Relaxed structures: Sc2Si2O7

In Sc2Si2O7, one Si atom in 6 was replaced by Al or Sb. All runs used one cell of 33 atoms, in which the atoms and the lattice relaxed.

Al substituting for Si in Sc2Si2O7 (C2/m), 1 in 6, spin-polarized, relaxed in PBE (VASP):
33
Lattice="-5.3911 0 -4.6566 -4.2728 4.3572 4.7355 4.2728 4.3572 -4.7355" pbc="T T T"
Al 0.166 4.357 -7.609
O -1.53 4.357 -7.012
Si -3.104 4.357 -6.577
O 0.604 4.357 -5.877
O -3.414 3.008 -5.706
O -3.414 5.706 -5.706
Sc -2.21 1.681 -4.711
Sc -5.387 2.733 -4.654
Sc -5.387 5.981 -4.654
Sc -2.21 7.033 -4.711
O -4.071 1.501 -3.793
O -4.071 7.213 -3.793
O -0.875 2.999 -3.68
O -0.875 5.715 -3.68
O 1.549 4.357 -3.389
O -5.034 4.357 -3.318
Si -1.156 4.357 -2.773
O -2.704 4.357 -2.314
Si -4.26 4.357 -1.857
O -6.879 4.357 -1.261
O -0.348 4.357 -1.342
O -1.319 1.36 -0.971
O -1.319 7.355 -0.971
O -4.516 3.009 -0.931
O -4.516 5.705 -0.931
Sc -3.241 1.676 0.075
Sc -3.241 7.038 0.075
O -1.945 3.001 1.02
O -1.945 5.714 1.02
O -6.293 4.357 1.493
Si -2.229 4.357 1.921
O -3.83 4.357 2.265
Si -5.339 4.357 2.862

Sb substituting for Si in Sc2Si2O7 (C2/m), 1 in 6, spin-polarized, relaxed in PBE (VASP):
33
Lattice="-5.4469 0 -4.5851 -4.3709 4.3891 4.7274 4.3709 4.3891 -4.7274" pbc="T T T"
Sb -0.035 4.389 -7.607
Si -3.252 4.389 -6.466
O -1.621 4.389 -6.43
O 0.873 4.389 -5.879
O -3.59 2.982 -5.681
O -3.59 5.796 -5.681
Sc -2.157 1.729 -4.718
Sc -2.157 7.049 -4.718
O -0.858 3.032 -3.687
O -0.858 5.746 -3.687
O -3.96 1.824 -3.553
O -3.96 6.955 -3.553
O 1.606 4.389 -3.408
O -5.129 4.389 -3.259
Si -1.186 4.389 -2.8
O -2.735 4.389 -2.328
Si -4.286 4.389 -1.838
O -0.389 4.389 -1.354
O -7.04 4.389 -1.189
O -1.236 1.364 -0.951
O -1.236 7.414 -0.951
O -4.564 3.039 -0.907
O -4.564 5.739 -0.907
Sc -0.019 2.799 -0.037
Sc -0.019 5.98 -0.037
Sc -3.255 1.662 0.08
Sc -3.255 7.117 0.08
O -1.989 3.034 1.003
O -1.989 5.745 1.003
O -6.321 4.389 1.411
Si -2.315 4.389 1.901
O -3.912 4.389 2.236
Si -5.433 4.389 2.844
